Relaxed structures: La2PAs

Films of La2PAs with (11-20) faces were cut to different thicknesses. Each has the bulk's composition, and bare surfaces. Indices refer to the conventional cell of the ordered crystal (R-3m). On the cubic axes of the simpler crystal in which P and As aren't told apart, (11-20) is of the type {110}. The in-plane lattice was held at the bulk's, and all atoms relaxed.

The (11-20) surface of La2PAs (R-3m), 4.3 Å film, relaxed in r2SCAN (VASP):
8
Lattice="7.5101 -0.0003 0 -2.5015 7.0788 0 0 0 15.1361" pbc="T T F"
As -1.251 3.539 6.557
P 3.755 0 6.743
La 1.284 1.737 6.684
La 3.724 5.341 6.684
P 2.504 3.539 8.393
La 4.975 1.802 8.452
La 0.033 5.277 8.452
As 0 0 8.579

The (11-20) surface of La2PAs (R-3m), 4.3 Å film, relaxed in PBEsol (VASP):
8
Lattice="7.4028 0 0 -2.4655 6.9768 0 0 0 15.1361" pbc="T T F"
As -1.233 3.488 6.578
La 1.268 1.705 6.656
La 3.669 5.271 6.656
P 3.701 0 6.773
P 2.469 3.488 8.363
La 4.902 1.783 8.48
La 0.036 5.194 8.48
As 0 0 8.558

The (11-20) surface of La2PAs (R-3m), 6.4 Å film, relaxed in r2SCAN (VASP):
12
Lattice="7.5101 -0.0003 0 -2.5015 7.0788 0 0 0 17.2723" pbc="T T F"
As -1.251 3.539 6.445
P 3.755 0 6.59
La 1.326 1.756 6.61
La 3.682 5.322 6.61
As 0 0 8.636
La 4.992 1.776 8.636
P 2.504 3.539 8.636
La 0.017 5.303 8.636
P 3.755 0 10.683
La 1.326 1.756 10.662
La 3.682 5.322 10.662
As -1.251 3.539 10.827

The (11-20) surface of La2PAs (R-3m), 6.4 Å film, relaxed in PBEsol (VASP):
12
Lattice="7.4028 0 0 -2.4655 6.9768 0 0 0 17.2723" pbc="T T F"
As -1.233 3.488 6.475
P 3.701 0 6.624
La 1.311 1.735 6.631
La 3.627 5.242 6.631
As 0 0 8.636
La 4.918 1.75 8.636
P 2.469 3.488 8.636
La 0.02 5.227 8.636
P 3.701 0 10.648
La 1.311 1.735 10.641
La 3.627 5.242 10.641
As -1.233 3.488 10.797

The (11-20) surface of La2PAs (R-3m), 8.5 Å film, relaxed in r2SCAN (VASP):
16
Lattice="7.5101 -0.0003 0 -2.5015 7.0788 0 0 0 19.4084" pbc="T T F"
As -1.251 3.539 6.495
P 3.755 0 6.643
La 1.311 1.765 6.61
La 3.697 5.314 6.61
As 0 0 8.527
La 4.983 1.776 8.518
P 2.504 3.539 8.503
La 0.026 5.302 8.518
P 3.755 0 10.905
La 1.277 1.763 10.891
As -1.251 3.539 10.881
La 3.732 5.316 10.891
La 4.948 1.774 12.798
P 2.504 3.539 12.766
La 0.061 5.304 12.798
As 0 0 12.914

The (11-20) surface of La2PAs (R-3m), 8.5 Å film, relaxed in PBEsol (VASP):
16
Lattice="7.4028 0 0 -2.4655 6.9768 0 0 0 19.4084" pbc="T T F"
As -1.233 3.488 6.545
La 1.299 1.74 6.634
La 3.639 5.236 6.634
P 3.701 0 6.69
As 0 0 8.543
P 2.469 3.488 8.531
La 4.909 1.75 8.566
La 0.029 5.227 8.566
La 1.261 1.739 10.843
La 3.676 5.238 10.843
P 3.701 0 10.877
As -1.233 3.488 10.865
P 2.469 3.488 12.719
La 4.871 1.748 12.774
La 0.066 5.229 12.774
As 0 0 12.864
